SrTa2Si2C (P4/mmm)

This crystal was built from SrMo2Si2C (P4/mmm) by replacing Mo by Ta.

How was it computed?
The geometry is from r2SCAN (our DFT code, 500 eV cutoff) under symmetry constraints. Values from the hybrid HSE06 (our DFT code) follow a separate relaxation.

Computing times, on virtual CPUs of a shared AMD EPYC server
Method | k-points | One run
r2SCAN (our DFT code) | 8×8×6 | 41 s on 1 CPU
LAK (VASP) | 8×8×6 | not given
HSE06 (our DFT code) | 7×7×5 | 48 s on 2 CPUs
One run is the wall time to compute the 6-atom cell from scratch, at fixed geometry with those k-points, plus any analysis of its bands, orbitals and charges, which differs between methods.

The formation energy's elemental references include diamond-cubic C. The plasma energy is the unscreened one, from the bands' slopes on the Fermi surface, which was sampled on a fine grid of its own, and not on the k-mesh. It is not the plasmon's energy, which is shifted by transitions between bands. Among metals that have been measured, Drude fits to optical data mostly come within 10% of such values for simple and noble metals. They are up to about 40% lower for transition metals and their compounds, and lower still for strongly correlated ones. The mean over directions is a root mean square. Spin-orbit coupling can matter with Ta: in tests on metals with 5d elements, it lowered the plasma energy by 5% typically and 17% at most. The product ρλ of resistivity and mean free path follows from the Fermi surface alone, which was sampled on a fine grid of its own, and not on the k-mesh. It assumes one mean free path λ for all electrons, and gives neither ρ nor λ by itself. The smaller it is, the less resistivity a thin film's or wire's surfaces add. As a guide to real films it is rough: among metals that have been measured, fits to resistivity against thickness match it for some, and are larger for most, at times tenfold. The mean over directions is a harmonic one, and can be far from the value in any one direction: here the values in the basal plane and along c differ by a factor of up to 2.4. Spin-orbit coupling can matter with Ta: in tests on W and Pt, it raised ρλ by 10 to 25%. HSE06 tends to make a metal's bands too wide and its moments too large, so a GGA is often nearer to measurement.

Where are the atoms?
The crystal is tetragonal, P4/mmm (No. 123), with a = 4.278 Å, c = 5.846 Å. Its sites are C 1b (0, 0, 1/2); Si 2h (1/2, 1/2, 0.211); Sr 1a (0, 0, 0); Ta 2e (0, 1/2, 1/2).

What is known of its stability?
At 0 K, PBEsol in our DFT code finds an imaginary vibration in a supercell of 648 atoms, which may only come from too few k-points, though PBEsol in the program VASP finds no imaginary vibration at the zone centre.

What does the calculation predict?
Property | Method and value
Formation energy (eV/atom) | r2SCAN gives −0.507, HSE06 gives −0.476
Volume per atom (Å³) | r2SCAN gives 17.83, HSE06 gives 17.73
Drude plasma energy (mean over directions), in eV | r2SCAN gives 2.47
Resistivity times mean free path, ρλ (mean over directions), in 10⁻¹⁶ Ω m² | r2SCAN gives 32.3

It has no band gap in r2SCAN, and the states at the Fermi level are mainly Ta d. It has none in HSE06 either.